Trigonal GeZnSn2O6 from first principles

This crystal was modelled from CdZnSn2O6 (R3; itself made from CdSnO3 by substitution) by replacing Cd by Ge.

Method
We optimised the atoms and lattice with plane-wave PBEsol in Quantum ESPRESSO, keeping the symmetry. We then ran the hybrid HSE06@PBE (GPAW) on the result. For comparison we relaxed it with the machine-learned potential SevenNet-0.

Computing times, on virtual CPUs of a shared server
Method | k-points | One run
PBEsol (Quantum ESPRESSO) | 7×7×7 | 4.1 min on 8 CPUs
r2SCAN (VASP) | 7×7×7 | not given
HSE06@PBE (GPAW) | 4×4×4 | not given
SevenNet-0 | n/a | under 1 s on 1 CPU
One run is the wall time to compute the 10-atom cell from scratch, at fixed geometry with those k-points, plus any analysis of its bands, orbitals and charges, which differs between methods.

An atom moved by 1.2 Å as the cell relaxed, so its bonds may not be those that it was built with. The cell's proportions changed by 24% as it relaxed.

Structure
The crystal is trigonal (R3). Its primitive cell in JSON:
{"lattice_angstrom": [[-5.9308, -2.6843, 1.5498], [-5.9308, 2.6843, 1.5498], [-5.9308, 0.0, -3.0996]], "species": ["O", "O", "O", "O", "O", "O", "Zn", "Ge", "Sn", "Sn"], "fractional": [[0.4336, 0.0758, 0.7877], [0.2298, 0.5552, 0.8848], [0.8848, 0.2298, 0.5552], [0.0758, 0.7877, 0.4336], [0.7877, 0.4336, 0.0758], [0.5552, 0.8848, 0.2298], [0.4302, 0.4302, 0.4302], [0.6122, 0.6122, 0.6122], [0.1613, 0.1613, 0.1613], [0.8295, 0.8295, 0.8295]]}

Properties
Band gap (eV): PBEsol gives 1.88, HSE06@PBE gives 2.92
Formation energy (eV/atom): PBEsol gives −1.475, SevenNet-0 gives −1.461
Volume per atom (Å³): PBEsol gives 14.80, SevenNet-0 gives 17.41
Bulk modulus (GPa): SevenNet-0 gives 32

In PBEsol the gap is indirect; the valence edge is mainly O p and Ge s.

Stability
At 0 K, SevenNet-0 finds no imaginary vibration in a supercell of 80 atoms.